Ca5PdAu4 (P4/mmm)

This crystal was modelled from Ca5PdAg4 (P4/mmm) by replacing Ag by Au.

Our DFT code relaxed the cell in r2SCAN, with our DFT code's soft PAW datasets, plane waves to 500 eV, Gaussian smearing of 0.1 eV. That geometry also served for the hybrid HSE06 (our DFT code). A copy was also relaxed with PBEsol (our DFT code) and the machine-learned potential PET-OMAD-S.

Computing times, on virtual CPUs of a shared AMD EPYC server
Method | k-points | One run
r2SCAN (our DFT code) | 8×8×2 | 68 s on 1 CPU
r2SCAN (VASP) | 8×8×2 | not given
PBEsol (our DFT code) | 8×8×2 | 52 s on 1 CPU
OFR2 (VASP) | 8×8×2 | not given
HISS (our DFT code) | 8×8×2 | 3.1 min on 6 CPUs
HSE06 (our DFT code) | 8×8×2 | 2.2 min on 6 CPUs
PET-OMAD-S | n/a | under 1 s on 1 CPU
One run is the wall time to compute the 10-atom cell from scratch, at fixed geometry with those k-points, plus any analysis of its bands, orbitals and charges, which differs between methods.

HSE06 tends to make a metal's bands too wide and its moments too large, so a GGA is often nearer to measurement. The density of states is a broadened average over interpolated bands, and can be 20% or more from the value at the Fermi level itself. A review of the runs doubts the density of states, as the k-mesh, or the interpolation on it, may be too coarse.

data_Ca5PdAu4
_symmetry_space_group_name_H-M 'P4/mmm'
_symmetry_Int_Tables_number 123
_cell_length_a 3.584
_cell_length_b 3.584
_cell_length_c 17.966
_cell_angle_alpha 90
_cell_angle_beta 90
_cell_angle_gamma 90
loop_
_atom_site_label
_atom_site_fract_x
_atom_site_fract_y
_atom_site_fract_z
Ca1 0 0 0
Ca2 0 0 0.2025
Ca3 0 0 0.4047
Pd1 0.5 0.5 0.5
Au1 0.5 0.5 0.1016
Au2 0.5 0.5 0.3048

At 0 K, PBEsol finds no imaginary vibration at the zone centre.

Property | r2SCAN | HSE06 | PBEsol | PET-OMAD-S
Formation energy (eV/atom) | −0.792 | n/a | −0.725 | −0.722
Volume per atom (Å³) | 23.07 | n/a | 22.38 | 22.37
Bulk modulus (GPa) | n/a | n/a | 57 | 56
Density of states at E_F (states/eV per atom) | 0.52 | 0.45 | 0.53 | n/a
Shear modulus (GPa) | n/a | n/a | 23 | 23
Debye temperature from elasticity (K) | n/a | n/a | 198 | 201
Highest phonon at Γ (cm⁻¹) | n/a | n/a | 227 | 223

It has no band gap in r2SCAN. It has none in HISS or HSE06 either. With 11×11×3 k-points in place of 8×8×2, r2SCAN gives a density of states at E_F of 0.57 states/eV per atom.